Relaxed structures: TaNb3N4

One point defect at a time was put into TaNb3N4: Nb vacancy (site 1 of 2); Nb vacancy (site 2 of 2). The perfect cell has 32 atoms. Its lattice was held, and the atoms relaxed.

TaNb3N4 (P-6m2), relaxed in PBEsol (Quantum ESPRESSO):
{"group": "P-6m2", "cell": {"a": 2.932, "c": 11.444}, "sites": [["N", "2g", 0, 0, 0.1241], ["N", "2g", 0, 0, 0.375], ["Nb", "1d", "1/3", "2/3", 0.5], ["Nb", "2h", "1/3", "2/3", 0.2502], ["Ta", "1c", "1/3", "2/3", 0]]}

A neutral Nb vacancy (site 1 of 2) in TaNb3N4 (P-6m2), 32-atom cell, relaxed in PBEsol (Quantum ESPRESSO):
{"group": "P3m1", "cell": {"a": 5.864, "c": 11.444}, "sites": [["N", "1b", "1/3", "2/3", 0.1244], ["N", "1b", "1/3", "2/3", 0.3745], ["N", "1b", "1/3", "2/3", 0.628], ["N", "1b", "1/3", "2/3", 0.8732], ["N", "3d", 0.3308, 0.1654, 0.1225], ["N", "3d", 0.331, 0.1655, 0.3766], ["N", "3d", 0.3508, 0.1754, 0.8778], ["N", "3d", 0.3511, 0.1755, 0.6232], ["Nb", "1a", 0, 0, 0.2502], ["Nb", "1a", 0, 0, 0.5125], ["Nb", "3d", 0.0004, 0.5002, 0.2502], ["Nb", "3d", 0.5015, 0.0031, 0.5009], ["Nb", "3d", 0.5049, 0.0099, 0.7497], ["Ta", "1a", 0, 0, 0.9873], ["Ta", "3d", 0.5014, 0.0027, 0.9993]]}

A neutral Nb vacancy (site 2 of 2) in TaNb3N4 (P-6m2), 32-atom cell, relaxed in PBEsol (Quantum ESPRESSO):
{"group": "P-6m2", "cell": {"a": 5.864, "c": 11.444}, "sites": [["N", "2h", "1/3", "2/3", 0.1236], ["N", "2h", "1/3", "2/3", 0.378], ["N", "6n", 0.3314, 0.1657, 0.1256], ["N", "6n", 0.3513, 0.1757, 0.3733], ["Nb", "2g", 0, 0, 0.2626], ["Nb", "3k", 0.5048, 0.0097, 0.5], ["Nb", "6n", 0.5015, 0.0031, 0.2511], ["Ta", "1a", 0, 0, 0], ["Ta", "3j", 0.0005, 0.5003, 0]]}
